Relaxed structures: NbSe2

In NbSe2, one Se atom in 24 (site 2 of 4) was replaced by S or I. All runs used one cell of 36 atoms, in which the atoms and the lattice relaxed.

S substituting for Se (site 2 of 4) in NbSe2 (P-6m2), 1 in 24, relaxed in PBE+D3(BJ) (VASP):
{"group": "P31m", "cell": {"a": 5.925, "c": 24.468}, "sites": [["Nb", "3c", 0, 0.329, 0.2491], ["Nb", "3c", 0, 0.333, 0.0004], ["Nb", "3c", 0, 0.3334, 0.7523], ["Nb", "3c", 0, 0.6663, 0.4994], ["S", "1a", 0, 0, 0.3109], ["Se", "1a", 0, 0, 0.1791], ["Se", "1a", 0, 0, 0.6833], ["Se", "1a", 0, 0, 0.8205], ["Se", "2b", "1/3", "2/3", 0.1811], ["Se", "2b", "1/3", "2/3", 0.3176], ["Se", "2b", "1/3", "2/3", 0.6833], ["Se", "2b", "1/3", "2/3", 0.8205], ["Se", "3c", 0, 0.3327, 0.4306], ["Se", "3c", 0, 0.3333, 0.5681], ["Se", "3c", 0, 0.6664, 0.0689], ["Se", "3c", 0, 0.6666, 0.9317]]}

I substituting for Se (site 2 of 4) in NbSe2 (P-6m2), 1 in 24, relaxed in PBE+D3(BJ) (VASP):
{"group": "P31m", "cell": {"a": 5.944, "c": 24.744}, "sites": [["I", "1a", 0, 0, 0.3218], ["Nb", "3c", 0, 0.3333, 0.7534], ["Nb", "3c", 0, 0.3337, 0.9983], ["Nb", "3c", 0, 0.3405, 0.2432], ["Nb", "3c", 0, 0.6677, 0.5033], ["Se", "1a", 0, 0, 0.1784], ["Se", "1a", 0, 0, 0.6854], ["Se", "1a", 0, 0, 0.8209], ["Se", "2b", "1/3", "2/3", 0.1757], ["Se", "2b", "1/3", "2/3", 0.3121], ["Se", "2b", "1/3", "2/3", 0.6854], ["Se", "2b", "1/3", "2/3", 0.8209], ["Se", "3c", 0, 0.3339, 0.5711], ["Se", "3c", 0, 0.3358, 0.4355], ["Se", "3c", 0, 0.6668, 0.9308], ["Se", "3c", 0, 0.6672, 0.0662]]}
